Relaxed structures: SeTe2

Biaxial strain was applied to SeTe2 in the (001) plane. Positive strain is tensile. Indices refer to the conventional cell of the ordered crystal (P1). The atoms and the rest of the lattice relaxed, so that the only stress is the imposed one.

SeTe2 (P1), relaxed in LDA (CP2K):
6
Lattice="-4.2234 0.0012 0.0001 -2.0914 6.6961 -0.1075 -2.1356 2.7054 -6.1695" pbc="T T T"
Te -6.567 6.922 -5.577
Te -4.71 4.679 -5.533
Se -2.244 2.617 -5.257
Te -2.333 2.17 -2.561
Se -2.729 6.753 -2.424
Te -4.424 4.666 -2.26

SeTe2 (P1), -1% biaxial strain in the (001) plane, relaxed in HSE06+D3 (VASP):
6
Lattice="-4.4765 0.0073 -0.0265 -2.2271 6.6633 0.1566 -2.3069 2.4346 -6.3636" pbc="T T T"
Te -6.917 6.559 -5.789
Te -5.154 4.418 -5.592
Se -2.36 2.464 -5.218
Te -2.419 2.015 -2.662
Se -3.067 6.646 -2.292
Te -4.66 4.61 -2.161

SeTe2 (P1), -1% biaxial strain in the (001) plane, relaxed in rVV10 (our DFT code):
6
Lattice="-4.3859 0.0084 0.0005 -2.1835 6.8037 -0.0328 -2.222 2.681 -6.4008" pbc="T T T"
Te -6.791 6.935 -5.821
Te -4.943 4.697 -5.697
Se -2.323 2.628 -5.365
Te -2.398 2.157 -2.683
Se -2.896 6.852 -2.454
Te -4.587 4.745 -2.271

SeTe2 (P1), -1% biaxial strain in the (001) plane, relaxed in r2SCAN+D3(BJ) (our DFT code):
6
Lattice="-4.3851 0.0122 0.0038 -2.1892 6.7042 0.0162 -2.2192 2.5987 -6.3216" pbc="T T T"
Te -6.757 6.763 -5.765
Te -4.97 4.587 -5.6
Se -2.287 2.583 -5.246
Te -2.379 2.1 -2.655
Se -2.967 6.743 -2.379
Te -4.579 4.674 -2.212

SeTe2 (P1), -1% biaxial strain in the (001) plane, relaxed in LDA (CP2K):
6
Lattice="-4.1818 0.0008 0.0065 -2.0703 6.6283 -0.1269 -2.1052 2.7016 -6.1754" pbc="T T T"
Te -6.501 6.883 -5.594
Te -4.636 4.654 -5.541
Se -2.232 2.604 -5.256
Te -2.317 2.159 -2.562
Se -2.67 6.692 -2.447
Te -4.388 4.624 -2.271

SeTe2 (P1), -0.5% biaxial strain in the (001) plane, relaxed in HSE06+D3 (VASP):
6
Lattice="-4.4991 0.0073 -0.0286 -2.2382 6.6976 0.1795 -2.3212 2.4267 -6.3601" pbc="T T T"
Te -6.949 6.566 -5.772
Te -5.192 4.421 -5.584
Se -2.367 2.463 -5.216
Te -2.429 2.015 -2.661
Se -3.095 6.675 -2.268
Te -4.678 4.633 -2.144

SeTe2 (P1), -0.5% biaxial strain in the (001) plane, relaxed in rVV10 (our DFT code):
6
Lattice="-4.4081 0.0085 -0.0008 -2.1945 6.8381 -0.0209 -2.2352 2.6824 -6.3917" pbc="T T T"
Te -6.821 6.953 -5.803
Te -4.981 4.709 -5.686
Se -2.328 2.635 -5.362
Te -2.406 2.162 -2.679
Se -2.926 6.884 -2.438
Te -4.605 4.768 -2.26

SeTe2 (P1), -0.5% biaxial strain in the (001) plane, relaxed in r2SCAN+D3(BJ) (our DFT code):
6
Lattice="-4.4072 0.0123 0.003 -2.2002 6.7382 0.0359 -2.2317 2.5934 -6.3161" pbc="T T T"
Te -6.786 6.774 -5.747
Te -5.008 4.592 -5.59
Se -2.292 2.584 -5.243
Te -2.386 2.101 -2.652
Se -2.996 6.773 -2.356
Te -4.598 4.697 -2.196

SeTe2 (P1), -0.5% biaxial strain in the (001) plane, relaxed in LDA (CP2K):
6
Lattice="-4.203 0.0009 0.0023 -2.0808 6.6615 -0.1133 -2.1221 2.699 -6.1706" pbc="T T T"
Te -6.537 6.899 -5.58
Te -4.673 4.661 -5.535
Se -2.24 2.607 -5.256
Te -2.327 2.162 -2.559
Se -2.699 6.721 -2.433
Te -4.407 4.643 -2.264

SeTe2 (P1), +0.5% biaxial strain in the (001) plane, relaxed in HSE06+D3 (VASP):
6
Lattice="-4.5431 0.0074 -0.0334 -2.26 6.7665 0.2301 -2.3488 2.4077 -6.3536" pbc="T T T"
Te -7.009 6.576 -5.737
Te -5.264 4.423 -5.567
Se -2.382 2.458 -5.212
Te -2.446 2.012 -2.659
Se -3.152 6.733 -2.215
Te -4.716 4.678 -2.109

SeTe2 (P1), +0.5% biaxial strain in the (001) plane, relaxed in rVV10 (our DFT code):
6
Lattice="-4.4512 0.0087 -0.0036 -2.2162 6.9068 0.0039 -2.2599 2.6853 -6.3758" pbc="T T T"
Te -6.878 6.988 -5.771
Te -5.052 4.733 -5.665
Se -2.338 2.65 -5.356
Te -2.42 2.17 -2.674
Se -2.984 6.946 -2.404
Te -4.642 4.814 -2.239

SeTe2 (P1), +0.5% biaxial strain in the (001) plane, relaxed in r2SCAN+D3(BJ) (our DFT code):
6
Lattice="-4.4503 0.0125 -0.0006 -2.222 6.8063 0.0777 -2.2578 2.5805 -6.3059" pbc="T T T"
Te -6.842 6.791 -5.713
Te -5.08 4.6 -5.571
Se -2.305 2.585 -5.238
Te -2.402 2.101 -2.647
Se -3.054 6.832 -2.31
Te -4.635 4.742 -2.166

SeTe2 (P1), +0.5% biaxial strain in the (001) plane, relaxed in LDA (CP2K):
6
Lattice="-4.244 0.0011 0.0005 -2.1013 6.7283 -0.0978 -2.1444 2.7083 -6.1652" pbc="T T T"
Te -6.59 6.941 -5.567
Te -4.742 4.693 -5.524
Se -2.246 2.627 -5.255
Te -2.337 2.174 -2.563
Se -2.758 6.783 -2.412
Te -4.439 4.687 -2.25

SeTe2 (P1), +1% biaxial strain in the (001) plane, relaxed in HSE06+D3 (VASP):
6
Lattice="-4.5656 0.0074 -0.0367 -2.2713 6.8011 0.2569 -2.3646 2.3971 -6.3515" pbc="T T T"
Te -7.042 6.579 -5.721
Te -5.303 4.423 -5.559
Se -2.393 2.455 -5.209
Te -2.457 2.01 -2.657
Se -3.18 6.763 -2.188
Te -4.736 4.702 -2.091

SeTe2 (P1), +1% biaxial strain in the (001) plane, relaxed in rVV10 (our DFT code):
6
Lattice="-4.4732 0.0089 -0.0039 -2.2276 6.9411 0.0179 -2.2715 2.6862 -6.3681" pbc="T T T"
Te -6.906 7.004 -5.754
Te -5.087 4.744 -5.654
Se -2.342 2.658 -5.352
Te -2.427 2.173 -2.671
Se -3.014 6.978 -2.387
Te -4.66 4.838 -2.227

SeTe2 (P1), +1% biaxial strain in the (001) plane, relaxed in r2SCAN+D3(BJ) (our DFT code):
6
Lattice="-4.4723 0.0127 -0.0023 -2.2333 6.8404 0.1006 -2.2714 2.573 -6.3009" pbc="T T T"
Te -6.871 6.798 -5.695
Te -5.116 4.602 -5.561
Se -2.312 2.584 -5.234
Te -2.411 2.1 -2.645
Se -3.084 6.861 -2.286
Te -4.655 4.766 -2.149

SeTe2 (P1), +1% biaxial strain in the (001) plane, relaxed in LDA (CP2K):
6
Lattice="-4.265 0.0013 -0.001 -2.112 6.7615 -0.0883 -2.1571 2.7116 -6.1621" pbc="T T T"
Te -6.618 6.959 -5.559
Te -4.778 4.706 -5.519
Se -2.251 2.635 -5.254
Te -2.345 2.179 -2.564
Se -2.788 6.815 -2.4
Te -4.456 4.71 -2.242

SeTe2 (P1), +1% biaxial strain in the (001) plane, other dimensions held, relaxed in HSE06+D3 (VASP):
6
Lattice="-4.567 0.0073 -0.0324 -2.2717 6.7994 0.2071 -2.3602 2.4424 -6.3582" pbc="T T T"
Te -7.04 6.627 -5.752
Te -5.302 4.466 -5.579
Se -2.385 2.492 -5.222
Te -2.454 2.028 -2.667
Se -3.18 6.774 -2.236
Te -4.736 4.711 -2.118

SeTe2 (P1), +1% biaxial strain in the (001) plane, other dimensions held, relaxed in rVV10 (our DFT code):
6
Lattice="-4.4745 0.0086 0.0006 -2.2276 6.9411 -0.0063 -2.2668 2.7095 -6.3816" pbc="T T T"
Te -6.902 7.027 -5.78
Te -5.087 4.765 -5.671
Se -2.339 2.677 -5.361
Te -2.424 2.182 -2.681
Se -3.011 6.986 -2.414
Te -4.658 4.846 -2.241

SeTe2 (P1), +1% biaxial strain in the (001) plane, other dimensions held, relaxed in r2SCAN+D3(BJ) (our DFT code):
6
Lattice="-4.4737 0.0125 0.0012 -2.2334 6.8399 0.0564 -2.268 2.6139 -6.3105" pbc="T T T"
Te -6.87 6.838 -5.727
Te -5.118 4.64 -5.581
Se -2.309 2.619 -5.245
Te -2.408 2.118 -2.656
Se -3.081 6.874 -2.33
Te -4.653 4.776 -2.174

SeTe2 (P1), +1% biaxial strain in the (001) plane, other dimensions held, relaxed in LDA (CP2K):
6
Lattice="-4.2663 0.001 0.0014 -2.1121 6.7619 -0.1061 -2.1553 2.7291 -6.1693" pbc="T T T"
Te -6.62 6.976 -5.575
Te -4.779 4.723 -5.528
Se -2.249 2.651 -5.258
Te -2.342 2.186 -2.57
Se -2.786 6.82 -2.421
Te -4.456 4.715 -2.254
